Relaxed structures: ZnTe

Shear strain was applied to ZnTe between [1-100] and [11-20]. The strain is the decrease of the right angle between them, in hundredths of a radian. Only the atoms relaxed in the strained cells.

ZnTe (P63mc), relaxed in optB88-vdW (VASP):
{"group": "P6_3mc", "cell": {"a": 4.348, "c": 7.171}, "sites": [["Te", "2b", "1/3", "2/3", 0.3791], ["Zn", "2b", "1/3", "2/3", 0.0059]]}

ZnTe (P63mc), relaxed in vdW-DF3-opt1 (Quantum ESPRESSO):
{"group": "P6_3mc", "cell": {"a": 4.289, "c": 7.074}, "sites": [["Te", "2b", "1/3", "2/3", 0.379], ["Zn", "2b", "1/3", "2/3", 0.006]]}

ZnTe (P63mc), relaxed in revTPSS (VASP):
{"group": "P6_3mc", "cell": {"a": 4.267, "c": 7.019}, "sites": [["Te", "2b", "1/3", "2/3", 0.3793], ["Zn", "2b", "1/3", "2/3", 0.0057]]}

ZnTe (P63mc), +1.8% shear strain between [1-100] and [11-20], relaxed in r2SCAN (VASP):
{"group": "P2_1", "cell": {"a": 4.28, "b": 7.096, "c": 4.313, "beta": 119.22}, "sites": [["Te", "2a", 0.3325, 0.6207, 0.6707], ["Zn", "2a", 0.3342, 0.9943, 0.6664]]}

ZnTe (P63mc), +1.8% shear strain between [1-100] and [11-20], relaxed in PBEsol (Quantum ESPRESSO):
{"group": "P2_1", "cell": {"a": 4.246, "b": 7.045, "c": 4.279, "beta": 119.22}, "sites": [["Te", "2a", 0.3332, 0.6208, 0.671], ["Zn", "2a", 0.3334, 0.9942, 0.6662]]}

ZnTe (P63mc), +1.8% shear strain between [1-100] and [11-20], relaxed in vdW-DF3-opt1 (Quantum ESPRESSO):
{"group": "P2_1", "cell": {"a": 4.256, "b": 7.074, "c": 4.29, "beta": 119.22}, "sites": [["Te", "2a", 0.3331, 0.621, 0.6715], ["Zn", "2a", 0.3335, 0.994, 0.6656]]}

ZnTe (P63mc), +3.6% shear strain between [1-100] and [11-20], relaxed in r2SCAN (VASP):
{"group": "P2_1", "cell": {"a": 4.246, "b": 7.096, "c": 4.314, "beta": 118.44}, "sites": [["Te", "2a", 0.3316, 0.6207, 0.6754], ["Zn", "2a", 0.3351, 0.9943, 0.6649]]}

ZnTe (P63mc), +3.6% shear strain between [1-100] and [11-20], relaxed in PBEsol (Quantum ESPRESSO):
{"group": "P2_1", "cell": {"a": 4.213, "b": 7.045, "c": 4.28, "beta": 118.44}, "sites": [["Te", "2a", 0.3326, 0.6208, 0.6755], ["Zn", "2a", 0.3338, 0.9942, 0.6654]]}

ZnTe (P63mc), +3.6% shear strain between [1-100] and [11-20], relaxed in vdW-DF3-opt1 (Quantum ESPRESSO):
{"group": "P2_1", "cell": {"a": 4.223, "b": 7.074, "c": 4.29, "beta": 118.44}, "sites": [["Te", "2a", 0.3322, 0.621, 0.6757], ["Zn", "2a", 0.3343, 0.994, 0.6651]]}

ZnTe (P63mc), +5.4% shear strain between [1-100] and [11-20], relaxed in r2SCAN (VASP):
{"group": "P2_1", "cell": {"a": 4.213, "b": 7.096, "c": 4.315, "beta": 117.66}, "sites": [["Te", "2a", 0.3312, 0.6208, 0.6797], ["Zn", "2a", 0.3351, 0.9942, 0.6641]]}

ZnTe (P63mc), +5.4% shear strain between [1-100] and [11-20], relaxed in PBEsol (Quantum ESPRESSO):
{"group": "P2_1", "cell": {"a": 4.18, "b": 7.045, "c": 4.281, "beta": 117.66}, "sites": [["Te", "2a", 0.3318, 0.6208, 0.6797], ["Zn", "2a", 0.3343, 0.9942, 0.6649]]}

ZnTe (P63mc), +5.4% shear strain between [1-100] and [11-20], relaxed in optB88-vdW (VASP):
{"group": "P2_1", "cell": {"a": 4.247, "b": 7.171, "c": 4.349, "beta": 117.66}, "sites": [["Te", "2a", 0.332, 0.6211, 0.6803], ["Zn", "2a", 0.3341, 0.9939, 0.6638]]}

ZnTe (P63mc), +5.4% shear strain between [1-100] and [11-20], relaxed in vdW-DF3-opt1 (Quantum ESPRESSO):
{"group": "P2_1", "cell": {"a": 4.189, "b": 7.074, "c": 4.291, "beta": 117.66}, "sites": [["Te", "2a", 0.3316, 0.6211, 0.6803], ["Zn", "2a", 0.3345, 0.9939, 0.6643]]}

ZnTe (P63mc), +5.4% shear strain between [1-100] and [11-20], relaxed in revTPSS (VASP):
{"group": "P2_1", "cell": {"a": 4.167, "b": 7.02, "c": 4.268, "beta": 117.66}, "sites": [["Te", "2a", 0.3299, 0.6208, 0.6796], ["Zn", "2a", 0.3365, 0.9942, 0.6658]]}
